Relaxed structures: TiMn2S6

Hydrostatic pressure was applied to TiMn2S6. The atoms and the lattice relaxed at each pressure.

TiMn2S6 (C2/m), spin-polarized, relaxed in rev-vdW-DF2 (VASP):
{"group": "C2/m", "cell": {"a": 14.754, "b": 3.306, "c": 7.027, "beta": 108.07}, "sites": [["Mn", "4i", 0.1648, 0.5, 0.3297], ["S", "4i", 0.0003, 0.5, 0.7506], ["S", "4i", 0.1699, 0, 0.5645], ["S", "4i", 0.1717, 0, 0.1011], ["Ti", "2a", 0, 0, 0]]}

TiMn2S6 (C2/m), at 1 GPa, spin-polarized, relaxed in rev-vdW-DF2 (VASP):
{"group": "C2/m", "cell": {"a": 14.568, "b": 3.29, "c": 6.928, "beta": 107.5}, "sites": [["Mn", "4i", 0.1645, 0.5, 0.3292], ["S", "4i", 0.0016, 0.5, 0.748], ["S", "4i", 0.169, 0, 0.5668], ["S", "4i", 0.1729, 0, 0.0987], ["Ti", "2a", 0, 0, 0]]}

TiMn2S6 (C2/m), at 1 GPa, spin-polarized, relaxed in r2SCAN+rVV10 (VASP):
{"group": "C2/m", "cell": {"a": 14.753, "b": 3.36, "c": 6.961, "beta": 105.89}, "sites": [["Mn", "4i", 0.166, 0.5, 0.3319], ["S", "4i", 0.0011, 0.5, 0.2483], ["S", "4i", 0.1702, 0, 0.1005], ["S", "4i", 0.1703, 0, 0.5666], ["Ti", "2a", 0, 0, 0]]}

TiMn2S6 (C2/m), at 2 GPa, spin-polarized, relaxed in rev-vdW-DF2 (VASP):
{"group": "C2/m", "cell": {"a": 14.071, "b": 3.281, "c": 7.013, "beta": 107.06}, "sites": [["Mn", "4i", 0.1642, 0.5, 0.3284], ["S", "4i", 0.0071, 0.5, 0.7546], ["S", "4i", 0.1643, 0, 0.5599], ["S", "4i", 0.1782, 0, 0.1053], ["Ti", "2a", 0, 0, 0]]}

TiMn2S6 (C2/m), at 2 GPa, spin-polarized, relaxed in r2SCAN+rVV10 (VASP):
{"group": "C2/m", "cell": {"a": 14.595, "b": 3.348, "c": 6.885, "beta": 105.33}, "sites": [["Mn", "4i", 0.1659, 0.5, 0.332], ["S", "4i", 0, 0.5, 0.2503], ["S", "4i", 0.1695, 0, 0.5686], ["S", "4i", 0.1712, 0, 0.0988], ["Ti", "2a", 0, 0, 0]]}

TiMn2S6 (C2/m), at 4 GPa, spin-polarized, relaxed in rev-vdW-DF2 (VASP):
{"group": "C2/m", "cell": {"a": 14.236, "b": 3.248, "c": 6.726, "beta": 106.7}, "sites": [["Mn", "4i", 0.1635, 0.5, 0.3277], ["S", "4i", 0.004, 0.5, 0.7423], ["S", "4i", 0.1678, 0, 0.572], ["S", "4i", 0.1748, 0, 0.0928], ["Ti", "2a", 0, 0, 0]]}

TiMn2S6 (C2/m), at 4 GPa, spin-polarized, relaxed in r2SCAN+rVV10 (VASP):
{"group": "C2/m", "cell": {"a": 14.358, "b": 3.325, "c": 6.769, "beta": 104.61}, "sites": [["Mn", "4i", 0.1656, 0.5, 0.3315], ["S", "4i", 0.0016, 0.5, 0.7467], ["S", "4i", 0.1683, 0, 0.5714], ["S", "4i", 0.1727, 0, 0.0959], ["Ti", "2a", 0, 0, 0]]}
